Relaxed structures: InAlAsBi

In InAlAsBi, one Al atom in 9 was replaced by Be or Ga. All runs used one cell of 36 atoms, in which the atoms and the lattice relaxed.

Be substituting for Al in InAlAsBi (P3m1), 1 in 9, relaxed in PBE (VASP):
{"group": "R3m", "cell": {"a": 13.249, "c": 21.93}, "sites": [["Al", "3a", 0, 0, 0.2853], ["Al", "3a", 0, 0, 0.6194], ["Al", "18c", 0.0018, 0.337, 0.6185], ["As", "3a", 0, 0, 0.0575], ["As", "3a", 0, 0, 0.3985], ["As", "3a", 0, 0, 0.7321], ["As", "18c", 0.0001, 0.3342, 0.3986], ["Be", "3a", 0, 0, 0.9549], ["Bi", "9b", 0.1029, 0.2058, 0.909], ["Bi", "9b", 0.1105, 0.5552, 0.2391], ["Bi", "9b", 0.111, 0.2221, 0.2381], ["In", "9b", 0.109, 0.2181, 0.1032], ["In", "9b", 0.1107, 0.5554, 0.1047], ["In", "9b", 0.1108, 0.2216, 0.7746]]}

Ga substituting for Al in InAlAsBi (P3m1), 1 in 9, relaxed in PBE (VASP):
{"group": "R3m", "cell": {"a": 13.365, "c": 21.923}, "sites": [["Al", "3a", 0, 0, 0.6183], ["Al", "3a", 0, 0, 0.9516], ["Al", "18c", 0.0003, 0.3336, 0.6183], ["As", "3a", 0, 0, 0.0654], ["As", "3a", 0, 0, 0.3984], ["As", "3a", 0, 0, 0.732], ["As", "18c", 0, 0.3333, 0.3987], ["Bi", "9b", 0.1104, 0.5552, 0.9065], ["Bi", "9b", 0.111, 0.2221, 0.5731], ["Bi", "9b", 0.1111, 0.2221, 0.9065], ["Ga", "3a", 0, 0, 0.2839], ["In", "9b", 0.1109, 0.2219, 0.4384], ["In", "9b", 0.1111, 0.5555, 0.7718], ["In", "9b", 0.1111, 0.5555, 0.4384]]}
